Relaxed structures: TiPd3

One point defect at a time was put into TiPd3: Ti vacancy; Pd vacancy (site 1 of 2); Pd vacancy (site 2 of 2). The perfect cell has 32 atoms. Its lattice was held, and the atoms relaxed.

A neutral Ti vacancy in TiPd3 (I4/mmm), 32-atom cell, relaxed in r2SCAN:
{"group": "P4/mmm", "cell": {"a": 7.811, "c": 7.784}, "sites": [["Pd", "1b", 0, 0, 0.5], ["Pd", "1d", 0.5, 0.5, 0.5], ["Pd", "2e", 0, 0.5, 0.5], ["Pd", "4j", 0.2497, 0.2497, 0], ["Pd", "8s", 0, 0.2491, 0.2517], ["Pd", "8t", 0.2504, 0.5, 0.2507], ["Ti", "1c", 0.5, 0.5, 0], ["Ti", "2f", 0, 0.5, 0], ["Ti", "4k", 0.2487, 0.2487, 0.5]]}

A neutral Ti vacancy in TiPd3 (I4/mmm), 32-atom cell, relaxed in PBEsol:
{"group": "P4/mmm", "cell": {"a": 7.749, "c": 7.748}, "sites": [["Pd", "1b", 0, 0, 0.5], ["Pd", "1d", 0.5, 0.5, 0.5], ["Pd", "2e", 0, 0.5, 0.5], ["Pd", "4j", 0.2495, 0.2495, 0], ["Pd", "8s", 0, 0.2488, 0.2513], ["Pd", "8t", 0.2503, 0.5, 0.2506], ["Ti", "1c", 0.5, 0.5, 0], ["Ti", "2f", 0, 0.5, 0], ["Ti", "4k", 0.2488, 0.2488, 0.5]]}

A neutral Pd vacancy (site 1 of 2) in TiPd3 (I4/mmm), 32-atom cell, relaxed in r2SCAN:
{"group": "P4/mmm", "cell": {"a": 7.811, "c": 7.784}, "sites": [["Pd", "1d", 0.5, 0.5, 0.5], ["Pd", "2e", 0, 0.5, 0.5], ["Pd", "4j", 0.2457, 0.2457, 0], ["Pd", "8s", 0, 0.2463, 0.2586], ["Pd", "8t", 0.2492, 0.5, 0.2476], ["Ti", "1a", 0, 0, 0], ["Ti", "1c", 0.5, 0.5, 0], ["Ti", "2f", 0, 0.5, 0], ["Ti", "4k", 0.25, 0.25, 0.5]]}

A neutral Pd vacancy (site 1 of 2) in TiPd3 (I4/mmm), 32-atom cell, relaxed in PBEsol:
{"group": "P4/mmm", "cell": {"a": 7.749, "c": 7.748}, "sites": [["Pd", "1d", 0.5, 0.5, 0.5], ["Pd", "2e", 0, 0.5, 0.5], ["Pd", "4j", 0.2467, 0.2467, 0], ["Pd", "8s", 0, 0.2468, 0.2573], ["Pd", "8t", 0.2493, 0.5, 0.2483], ["Ti", "1a", 0, 0, 0], ["Ti", "1c", 0.5, 0.5, 0], ["Ti", "2f", 0, 0.5, 0], ["Ti", "4k", 0.2497, 0.2497, 0.5]]}

A neutral Pd vacancy (site 2 of 2) in TiPd3 (I4/mmm), 32-atom cell, relaxed in r2SCAN:
{"group": "P-4m2", "cell": {"a": 7.811, "c": 7.784}, "sites": [["Pd", "1a", 0, 0, 0], ["Pd", "1c", 0.5, 0.5, 0.5], ["Pd", "1d", 0, 0, 0.5], ["Pd", "2g", 0, 0.5, 0.5014], ["Pd", "2g", 0, 0.5, 0.9923], ["Pd", "4h", 0.2543, 0.2543, 0], ["Pd", "4i", 0.2501, 0.2501, 0.5], ["Pd", "4j", 0, 0.2511, 0.2484], ["Pd", "4k", 0.2623, 0.5, 0.7554], ["Ti", "4j", 0, 0.2494, 0.7503], ["Ti", "4k", 0.2506, 0.5, 0.2497]]}

A neutral Pd vacancy (site 2 of 2) in TiPd3 (I4/mmm), 32-atom cell, relaxed in PBEsol:
{"group": "P-4m2", "cell": {"a": 7.749, "c": 7.748}, "sites": [["Pd", "1a", 0, 0, 0], ["Pd", "1c", 0.5, 0.5, 0.5], ["Pd", "1d", 0, 0, 0.5], ["Pd", "2g", 0, 0.5, 0.5], ["Pd", "2g", 0, 0.5, 0.9937], ["Pd", "4h", 0.2543, 0.2543, 0], ["Pd", "4i", 0.2501, 0.2501, 0.5], ["Pd", "4j", 0, 0.2505, 0.2483], ["Pd", "4k", 0.2603, 0.5, 0.7547], ["Ti", "4j", 0, 0.2494, 0.7504], ["Ti", "4k", 0.251, 0.5, 0.2493]]}
